Relaxed structures: Fe3O4

The amount of Zr in Fe3O4 was varied, by putting it in place of one Fe atom (4-fold site) in cells of 56 and 14 atoms. In each cell the atoms and the lattice relaxed.

Zr substituting for Fe (4-fold site) in Fe3O4 (Fd-3m), 4.17% Zr, spin-polarized, relaxed in PBEsol (doubtful: the cells may be in different spin or electronic states, so their differences needn't come from the stated change):
{"group": "Cmm2", "cell": {"a": 11.819, "b": 11.834, "c": 8.418}, "sites": [["Fe", "2a", 0, 0, 0.1305], ["Fe", "4c", 0.25, 0.25, 0.6224], ["Fe", "4d", 0.1222, 0, 0.4995], ["Fe", "4d", 0.1296, 0.5, 0.5081], ["Fe", "4d", 0.2449, 0, 0.8684], ["Fe", "4e", 0, 0.126, 0.7497], ["Fe", "4e", 0, 0.2455, 0.3793], ["Fe", "4e", 0, 0.3749, 0.7432], ["Fe", "8f", 0.1276, 0.2466, 0.9984], ["Fe", "8f", 0.2439, 0.1281, 0.2513], ["O", "4d", 0.1175, 0, 0.7268], ["O", "4d", 0.1185, 0.5, 0.749], ["O", "4d", 0.1267, 0, 0.2721], ["O", "4d", 0.1374, 0.5, 0.2631], ["O", "4e", 0, 0.1075, 0.4999], ["O", "4e", 0, 0.1287, 0.9929], ["O", "4e", 0, 0.366, 0.9911], ["O", "4e", 0, 0.3814, 0.5021], ["O", "8f", 0.1177, 0.25, 0.7524], ["O", "8f", 0.129, 0.2545, 0.2448], ["O", "8f", 0.2378, 0.1145, 0.4978], ["O", "8f", 0.2496, 0.3721, 0.0063], ["Zr", "2b", 0, 0.5, 0.1299]]}

Zr substituting for Fe (4-fold site) in Fe3O4 (Fd-3m), 16.7% Zr, spin-polarized, relaxed in PBEsol (doubtful: the cells may be in different spin or electronic states, so their differences needn't come from the stated change):
{"group": "F-43m", "cell": {"a": 8.526}, "sites": [["Fe", "4d", 0.25, 0.25, 0.75], ["Fe", "16e", 0.1204, 0.1204, 0.1204], ["O", "16e", 0.1204, 0.1204, 0.8796], ["O", "16e", 0.134, 0.134, 0.366], ["Zr", "4b", 0, 0, 0.5]]}

Zr substituting for Fe (4-fold site) in Fe3O4 (Fd-3m), 16.7% Zr, spin-polarized, relaxed in r2SCAN:
{"group": "F-43m", "cell": {"a": 8.559}, "sites": [["Fe", "4a", 0, 0, 0], ["Fe", "16e", 0.1296, 0.1296, 0.3704], ["O", "16e", 0.1164, 0.1164, 0.6164], ["O", "16e", 0.1297, 0.1297, 0.1297], ["Zr", "4d", 0.25, 0.25, 0.75]]}
